Crystal record: Mn2PtNi5 (Cmmm)

This crystal was built from Fe2PtNi5 (Cmmm; itself made from Ni3Fe by substitution) by replacing Fe by Mn.

How was it computed?
PBEsol: plane-wave DFT (VASP), gave the structure
MACE-MPA-0: machine-learned potential, relaxed for itself

Computing times, on virtual CPUs of a shared server
Method | k-points | One run
PBEsol (VASP) | 8×8×11 | 3.3 min on 8 CPUs
MACE-MPA-0 | n/a | under 1 s on 1 CPU
One run is the wall time to compute the 8-atom cell from scratch, at fixed geometry with those k-points, plus any analysis of its bands, orbitals and charges, which differs between methods.

The density of states is a broadened average over interpolated bands, and can be 20% or more from the value at the Fermi level itself. The formation energy's elemental references include antiferromagnetic fcc Mn. The spins were started parallel, and another order may lie lower.

Where are the atoms?
data_Mn2PtNi5
_symmetry_space_group_name_H-M 'Cmmm'
_symmetry_Int_Tables_number 65
_cell_length_a 7.163
_cell_length_b 7.192
_cell_length_c 3.559
_cell_angle_alpha 90
_cell_angle_beta 90
_cell_angle_gamma 90
loop_
_atom_site_label
_atom_site_fract_x
_atom_site_fract_y
_atom_site_fract_z
Mn1 0.241 0 0
Ni1 0 0.2436 0
Ni2 0.25 0.25 0.5
Ni3 0 0 0.5
Pt1 0 0.5 0.5

What is known of its stability?
At 0 K, MACE-MPA-0 finds no imaginary vibration in a supercell of 64 atoms.

What does the calculation predict?
Formation energy (eV/atom): PBEsol gives −0.140, MACE-MPA-0 gives −0.188
Spin moment per atom (μB): PBEsol gives 1.15
Volume per atom (Å³): PBEsol gives 11.46, MACE-MPA-0 gives 12.16
Bulk modulus (GPa): MACE-MPA-0 gives 192
Density of states at E_F (states/eV per atom): PBEsol gives 1.05

It has no band gap in PBEsol, and the states at the Fermi level are mainly Ni d and Mn d.